Pd4Au3Sn (I4/mmm)

The starting structure is a calculated one from the Alexandria database (agm005937143).

How was it computed?
r2SCAN: meta-GGA DFT (our DFT code), gave the structure
PBEsol: plane-wave DFT (our DFT code), relaxed for itself
PET-OMAD-S: machine-learned potential, relaxed for itself
HSE12s: hybrid DFT (our DFT code), at the r2SCAN geometry

Computing times, on virtual CPUs of a shared AMD EPYC server
Method | k-points | One run
r2SCAN (our DFT code) | 10×10×10 | 2.1 min on 1 CPU
r2SCAN (VASP) | 10×10×10 | not given
PBEsol (our DFT code) | 10×10×10 | 70 s on 1 CPU
r2SCAN+D3(BJ) (our DFT code) | 10×10×10 | 2 min on 2 CPUs
HSE06 (our DFT code) | 10×10×10 | 1.7 min on 16 CPUs
HSE12s (our DFT code) | 10×10×10 | 87 s on 16 CPUs
PET-OMAD-S | n/a | under 1 s on 1 CPU
One run is the wall time to compute the 8-atom cell from scratch, at fixed geometry with those k-points, plus any analysis of its bands, orbitals and charges, which differs between methods.

HSE12s tends to make a metal's bands too wide and its moments too large, so a GGA is often nearer to measurement. HSE12s is a refit of the screened hybrid HSE06, with more exact exchange of half the range. The density of states is a broadened average over interpolated bands, and can be 20% or more from the value at the Fermi level itself.

Where are the atoms?
The crystal is tetragonal (I4/mmm). Its primitive cell in POSCAR format:
Pd4Au3Sn
1.0
0 -4.2265 0
-4.2265 0 0
2.1133 -2.1133 -7.3749
Pd Sn Au
4 1 3
Direct
0.6229 0.8771 0.7542
0.3771 0.1229 0.2458
0.1229 0.3771 0.7542
0.8771 0.6229 0.2458
0.5 0.5 0
0 0 0
0.2487 0.7513 0.5026
0.7513 0.2487 0.4974

What does the calculation predict?
Formation energy (eV/atom): r2SCAN gives −0.288, PBEsol gives −0.294, PET-OMAD-S gives −0.295
Volume per atom (Å³): r2SCAN gives 16.47, PBEsol gives 16.05, PET-OMAD-S gives 16.01
Bulk modulus (GPa): PBEsol gives 179, PET-OMAD-S gives 167
Density of states at E_F (states/eV per atom): r2SCAN gives 0.36, PBEsol gives 0.37, HSE12s gives 0.28
Shear modulus (GPa): PBEsol gives 44, PET-OMAD-S gives 45
Debye temperature from elasticity (K): PBEsol gives 230, PET-OMAD-S gives 232
Highest phonon at Γ (cm⁻¹): PBEsol gives 194, PET-OMAD-S gives 193

It has no band gap in r2SCAN. It has none in HSE06 or HSE12s either.

What is known of its stability?
At 0 K, PBEsol finds no imaginary vibration at the zone centre.